Relaxed structures from a DFT study of As on S's site in CdS (F-43m)

They can include metastable forms and reference structures, such as a clean host or a free molecule. Learned potentials proposed many of the starting structures, and made any amorphous part.

A periodic cell (AsCd27S26, charge +5), relaxed in DD-RSH-CAM:
54
Lattice="-8.8163 0 8.8163 0 8.8163 8.8163 -8.8163 8.8163 0" pbc="T T T"
Cd -5.888 5.836 0.078
Cd -8.762 5.837 2.944
Cd -3.094 6.05 3.211
Cd -5.609 8.572 3.253
Cd -0.262 3.204 3.455
S -10.291 10.193 4.444
S -4.361 4.318 4.476
S -7.344 7.301 4.485
Cd -5.643 6.028 5.763
Cd -3.049 8.591 5.79
Cd -8.78 8.839 5.958
Cd -11.67 11.67 5.966
Cd -5.887 11.707 5.972
Cd -8.715 14.601 5.977
S -10.343 7.38 7.312
S -13.192 10.185 7.338
S -7.332 10.261 7.4
S -10.252 13.187 7.395
S -4.349 7.289 7.473
S -7.575 4.136 7.586
Cd -5.358 3.203 8.544
Cd -0.279 8.298 8.539
Cd -8.823 6.204 8.797
Cd -3.277 11.768 8.822
Cd -11.704 8.831 8.877
Cd -5.895 8.823 8.851
Cd -8.788 11.733 8.867
Cd -11.671 14.604 8.932
As -8.61 2.717 8.993
S -10.01 4.118 10.044
S -13.188 7.315 10.323
S -7.313 7.341 10.329
S -4.431 10.245 10.331
S -10.26 10.259 10.317
S -7.329 13.199 10.322
S -13.196 13.204 10.391
S -10.283 16.134 10.386
Cd -8.805 8.814 11.741
Cd -2.988 8.804 11.778
Cd -11.695 11.698 11.764
Cd -5.881 11.751 11.754
Cd -14.679 14.728 11.78
S -7.306 10.233 13.192
S -10.332 13.271 13.191
S -13.222 16.15 13.227
S -10.177 7.292 13.305
S -13.153 10.282 13.326
S -16.063 13.209 13.272
Cd -8.81 11.765 14.333
Cd -5.863 8.797 14.644
Cd -11.778 14.71 14.686
S -13.266 13.277 16.142
S -16.067 16.129 16.171
S -10.035 10.514 16.403

A periodic cell (AsCd27S26, charge +4, net moment 1 μB), relaxed in DD-RSH-CAM:
54
Lattice="-8.8163 0 8.8163 0 8.8163 8.8163 -8.8163 8.8163 0" pbc="T T T"
Cd -2.849 5.732 3.149
Cd -0.329 3.193 3.167
Cd -5.594 8.652 3.519
S -4.57 4.449 4.408
S -7.449 7.399 4.418
S -10.396 10.297 4.449
Cd -2.879 3.183 5.726
Cd -0.097 5.812 5.779
Cd -5.978 6.002 5.918
Cd -8.855 8.897 5.931
Cd -5.927 11.798 5.929
Cd -2.923 8.886 5.974
S -7.465 4.495 7.314
S -10.321 7.353 7.311
S -4.421 7.374 7.348
S -7.37 10.311 7.35
S -10.354 13.245 7.375
S -13.589 10.15 7.598
Cd -0.234 8.558 8.476
Cd -5.6 3.651 8.574
Cd -6.049 14.524 8.668
Cd -8.861 5.98 8.848
Cd -5.916 8.838 8.804
Cd -11.545 8.876 8.779
Cd -3.019 11.749 8.811
Cd -8.838 11.763 8.794
Cd -2.898 6.026 8.855
As -14.89 9.422 9.255
S -13.666 7.735 10.011
S -10.382 4.464 10.255
S -7.369 7.37 10.283
S -10.289 10.32 10.295
S -4.451 10.295 10.261
S -7.397 13.219 10.274
S -10.227 16.258 10.319
S -13.124 13.366 10.38
Cd -8.838 8.819 11.725
Cd -3.01 8.858 11.705
Cd -5.937 11.725 11.686
Cd -8.827 14.69 11.72
Cd -5.928 5.956 11.766
Cd -11.683 11.806 11.76
S -10.362 7.4 13.217
S -7.407 10.311 13.178
S -16.177 13.193 13.173
S -10.281 13.286 13.22
S -13.218 16.181 13.197
S -13.132 10.421 13.324
Cd -6.023 8.731 14.474
Cd -8.843 11.783 14.619
Cd -11.793 14.709 14.661
S -16.21 16.063 16.006
S -13.222 13.243 16.148
S -10.254 10.377 16.186

A periodic cell (AsCd27S26, charge +3), relaxed in DD-RSH-CAM:
54
Lattice="-8.8163 0 8.8163 0 8.8163 8.8163 -8.8163 8.8163 0" pbc="T T T"
Cd -2.918 0.03 2.944
Cd -3.224 5.964 3.199
Cd -5.744 8.46 3.232
Cd -8.952 12.008 3.568
S -4.434 4.219 4.465
S -10.268 10.213 4.549
S -7.392 7.182 4.555
Cd -3.121 8.696 5.705
Cd -5.897 0.054 5.893
Cd -5.794 5.763 5.905
Cd -8.784 8.767 6.027
Cd -11.73 11.684 6.031
Cd -5.843 11.726 5.991
Cd -8.804 14.761 5.998
S -10.307 7.281 7.413
S -4.44 7.265 7.352
S -7.326 10.264 7.409
S -10.266 13.227 7.386
S -7.517 4.012 7.45
S -13.248 10.263 7.488
Cd -3.005 11.606 8.691
Cd -8.748 5.937 8.782
Cd -5.857 8.796 8.845
Cd -8.826 11.733 8.849
Cd -5.964 14.643 8.801
Cd -11.547 14.889 8.817
Cd -11.723 8.781 8.89
Cd -14.116 12.048 8.944
As -7.95 2.606 9.233
S -9.716 3.783 10.028
S -13.265 7.266 10.294
S -7.327 7.296 10.286
S -10.295 10.262 10.319
S -4.39 10.267 10.29
S -7.374 13.205 10.303
S -10.124 16.381 10.272
S -12.96 13.513 10.445
Cd -8.84 8.752 11.715
Cd -5.947 11.685 11.702
Cd -8.846 14.713 11.686
Cd -11.709 11.747 11.784
Cd -14.652 14.811 11.834
S -13.355 10.307 13.118
S -10.295 7.235 13.186
S -7.377 10.209 13.175
S -10.317 13.303 13.188
S -13.185 16.256 13.286
S -16.034 13.341 13.393
Cd -8.982 11.641 14.449
Cd -11.792 14.7 14.698
S -10.532 10.24 15.85
S -13.206 13.24 16.214
S -16.151 16.238 16.212
Cd -8.964 8.97 17.325

A periodic cell (AsCd27S26, charge +2, net moment 1 μB), relaxed in DD-RSH-CAM:
54
Lattice="-8.8163 0 8.8163 0 8.8163 8.8163 -8.8163 8.8163 0" pbc="T T T"
Cd -5.94 5.906 0.032
Cd -11.73 8.778 2.978
Cd -6.198 9.183 3.017
Cd -3.454 6.369 3.129
Cd -8.6 11.583 3.709
S -4.413 4.426 4.323
S -7.439 7.447 4.395
S -10.32 10.125 4.635
Cd -3.064 8.792 5.744
Cd -5.9 5.956 5.755
Cd -2.958 2.999 5.865
Cd -0.081 5.887 5.863
Cd -11.715 5.853 5.968
Cd -8.84 8.68 6.145
Cd -5.728 11.792 6.165
S -7.332 4.404 7.15
S -4.44 7.338 7.3
S -13.21 10.256 7.291
S -10.315 13.233 7.347
S -7.332 10.269 7.433
S -10.293 7.199 7.603
Cd -5.663 3.167 8.528
Cd -0.219 8.66 8.463
Cd -8.597 5.778 8.826
Cd -2.961 5.916 8.788
Cd -2.817 11.553 8.811
Cd -8.841 11.775 8.822
Cd -5.849 8.793 8.863
Cd -11.774 8.864 8.862
As -16.688 10.681 9.906
S -9.398 3.498 10.153
S -10.283 16.198 10.235
S -7.304 7.288 10.339
S -13.55 7.661 10.278
S -4.345 10.246 10.321
S -10.305 10.31 10.3
S -13.234 13.235 10.27
S -7.38 13.239 10.29
Cd -8.825 8.822 11.692
Cd -5.89 11.753 11.675
Cd -8.84 14.73 11.734
Cd -11.76 11.788 11.759
Cd -14.636 14.693 11.813
S -10.326 7.324 13.132
S -7.315 10.245 13.139
S -13.316 10.396 13.229
S -10.307 13.27 13.2
S -13.153 16.115 13.283
S -15.979 13.285 13.477
Cd -8.812 11.731 14.52
Cd -5.875 8.806 14.626
S -10.355 10.258 15.901
S -16.154 16.13 16.078
S -13.071 13.252 16.424

A periodic cell (AsCd27S26, charge +1), relaxed in DD-RSH-CAM:
54
Lattice="-8.8163 0 8.8163 0 8.8163 8.8163 -8.8163 8.8163 0" pbc="T T T"
Cd -5.934 5.914 0.023
Cd -11.728 8.757 2.99
Cd -6.285 9.231 2.973
Cd -3.438 6.39 3.11
Cd -8.57 11.518 3.626
S -4.391 4.437 4.299
S -7.437 7.443 4.39
S -10.318 10.12 4.635
Cd -5.876 5.976 5.738
Cd -2.957 2.998 5.857
Cd -0.049 5.898 5.862
Cd -11.713 5.846 5.985
Cd -8.844 8.664 6.141
Cd -5.723 11.784 6.145
S -7.295 4.45 7.118
S -4.42 7.352 7.288
S -13.21 10.297 7.296
S -10.294 13.23 7.327
S -7.331 10.262 7.43
S -10.287 7.192 7.62
Cd -5.792 3.096 8.646
Cd -0.172 8.712 8.647
Cd -2.966 5.892 8.769
Cd -11.788 8.878 8.839
Cd -2.77 11.551 8.848
Cd -8.839 11.774 8.821
Cd -8.603 5.71 8.85
Cd -5.844 8.782 8.859
As -16.591 10.694 9.882
S -9.406 3.528 10.129
S -7.299 7.281 10.331
S -13.557 7.676 10.277
S -4.344 10.232 10.325
S -10.304 10.308 10.3
S -13.211 13.249 10.259
S -7.376 13.239 10.294
S -10.329 16.131 10.261
Cd -8.807 8.824 11.686
Cd -5.883 11.748 11.679
Cd -11.78 11.792 11.757
Cd -14.624 14.674 11.804
Cd -8.853 14.715 11.757
S -10.312 7.331 13.129
S -7.312 10.25 13.151
S -13.326 10.368 13.212
S -10.312 13.242 13.224
S -13.169 16.107 13.309
S -15.99 13.259 13.456
Cd -11.852 8.82 14.566
Cd -8.794 11.737 14.578
Cd -5.871 8.82 14.666
S -10.324 10.23 15.937
S -16.175 16.154 16.113
S -13.071 13.227 16.434

A periodic cell (AsCd27S26, charge -1), relaxed in DD-RSH-CAM:
54
Lattice="-8.8163 0 8.8163 0 8.8163 8.8163 -8.8163 8.8163 0" pbc="T T T"
Cd -5.875 2.947 2.938
Cd -8.82 5.896 2.941
Cd -11.737 8.819 2.939
S -4.406 4.407 4.406
S -7.346 7.318 4.431
S -10.312 10.283 4.438
Cd -8.816 2.943 5.897
Cd -2.938 2.951 5.876
Cd -11.754 5.879 5.876
Cd -5.873 5.886 5.872
Cd -14.69 8.82 5.89
Cd -8.816 8.818 5.861
S -7.337 4.432 7.317
S -10.281 7.342 7.349
S -4.404 7.345 7.344
S -13.192 10.28 7.317
S -7.345 10.283 7.347
S -10.282 13.223 7.346
Cd -11.733 2.944 8.816
Cd -5.873 2.941 8.812
Cd -14.688 5.897 8.811
Cd -8.813 5.861 8.815
Cd -2.933 5.888 8.811
Cd -17.622 8.827 8.824
Cd -11.769 8.819 8.814
Cd -5.872 8.821 8.813
Cd -8.815 11.764 8.816
S -10.311 4.433 10.293
S -13.197 7.319 10.283
S -7.344 7.345 10.286
As -16.153 10.295 10.283
S -10.285 10.284 10.284
S -4.405 10.284 10.287
S -7.343 13.224 10.286
S -13.192 13.25 10.278
S -10.307 16.135 10.286
Cd -14.7 8.823 11.744
Cd -11.756 5.886 11.756
Cd -8.817 8.823 11.757
Cd -17.628 11.756 11.753
Cd -11.775 11.761 11.755
Cd -14.691 14.68 11.753
S -10.284 7.344 13.225
S -13.199 10.276 13.246
S -7.342 10.284 13.225
S -10.282 13.215 13.224
S -13.223 16.16 13.222
S -16.165 13.252 13.254
Cd -8.816 5.889 14.697
Cd -11.752 8.824 14.693
Cd -14.689 11.76 14.673
S -10.307 10.277 16.142
S -16.156 16.138 16.139
S -13.221 13.215 16.166

A periodic cell (AsCd27S26, net moment 1 μB), relaxed in DD-RSH-CAM:
54
Lattice="-8.8163 0 8.8163 0 8.8163 8.8163 -8.8163 8.8163 0" pbc="T T T"
Cd -2.916 0.015 2.916
Cd -2.943 5.868 2.947
Cd -5.842 8.753 2.991
S -4.395 4.374 4.414
S -7.355 7.301 4.44
S -10.234 10.31 4.362
Cd -5.887 0.017 5.891
Cd -11.751 5.885 5.876
Cd -5.856 5.867 5.868
Cd -0.013 5.867 5.88
Cd -8.798 8.827 5.864
Cd -2.937 8.788 5.875
Cd -11.754 11.721 5.876
S -7.386 4.45 7.312
S -10.303 7.386 7.333
S -7.338 10.282 7.347
S -10.29 13.19 7.339
S -4.409 7.323 7.352
S -13.268 10.316 7.395
Cd -5.882 3.113 8.81
Cd -14.688 5.873 8.816
Cd -8.833 5.93 8.794
Cd -11.773 8.831 8.834
Cd -5.871 8.816 8.812
Cd -0.034 8.757 8.76
Cd -8.811 11.752 8.821
Cd -11.745 14.685 8.802
S -10.306 4.441 10.246
S -13.199 7.31 10.283
S -7.344 7.348 10.286
As -16.159 10.203 10.279
S -10.285 10.282 10.293
S -4.406 10.283 10.28
S -7.344 13.213 10.286
S -13.193 13.258 10.324
S -10.302 16.126 10.287
Cd -8.814 3.111 11.767
Cd -5.851 5.933 11.772
Cd -8.818 8.818 11.759
Cd -11.755 11.742 11.776
Cd -5.879 11.755 11.751
Cd -8.817 14.689 11.755
S -10.279 7.322 13.216
S -13.196 10.26 13.25
S -7.348 10.283 13.224
S -10.288 13.22 13.229
S -13.199 16.206 13.241
S -16.111 13.261 13.254
Cd -14.666 11.742 14.697
Cd -8.833 11.744 14.691
S -10.309 10.263 16.133
S -16.149 16.119 16.132
S -13.212 13.222 16.161
Cd -11.751 11.741 17.613

A periodic cell (AsCd27S26, charge +1, net moment 2 μB), relaxed in DD-RSH-CAM:
54
Lattice="-8.8163 0 8.8163 0 8.8163 8.8163 -8.8163 8.8163 0" pbc="T T T"
Cd -5.887 5.883 0.019
Cd -8.796 5.883 2.926
Cd -2.949 5.879 2.947
Cd -0.163 3.102 3.096
Cd -5.733 8.789 3.096
S -4.4 4.385 4.409
S -7.339 7.338 4.417
S -10.286 10.242 4.415
Cd -2.934 2.945 5.878
Cd -11.752 5.881 5.877
Cd -5.859 5.877 5.863
Cd -8.791 8.802 5.905
Cd -2.935 8.755 5.876
Cd -5.858 11.754 5.919
Cd -8.819 14.692 5.889
S -7.38 4.419 7.319
S -10.288 7.345 7.346
S -13.217 10.242 7.34
S -10.281 13.206 7.348
S -4.41 7.317 7.361
S -7.341 10.279 7.354
Cd -5.733 3.101 8.638
Cd -0.15 8.796 8.649
Cd -8.812 5.914 8.816
Cd -11.73 8.804 8.84
Cd -5.873 8.82 8.815
Cd -8.808 11.751 8.822
Cd -2.976 11.759 8.804
Cd -11.74 14.692 8.811
S -10.299 4.413 10.255
S -13.221 7.345 10.296
S -7.345 7.35 10.285
As -16.145 10.199 10.298
S -10.277 10.279 10.288
S -4.409 10.281 10.284
S -13.217 13.217 10.31
S -7.344 13.214 10.286
S -10.273 16.169 10.278
Cd -5.88 5.911 11.75
Cd -2.962 8.807 11.734
Cd -5.881 11.753 11.749
Cd -8.816 8.821 11.755
Cd -11.72 11.753 11.766
S -10.269 7.316 13.217
S -7.346 10.281 13.218
S -16.128 13.22 13.238
S -10.28 13.253 13.208
S -13.219 16.156 13.223
S -13.152 10.317 13.296
Cd -8.829 11.762 14.645
Cd -5.893 8.806 14.662
S -10.353 10.327 16.089
S -13.231 13.253 16.173
S -16.161 16.164 16.165
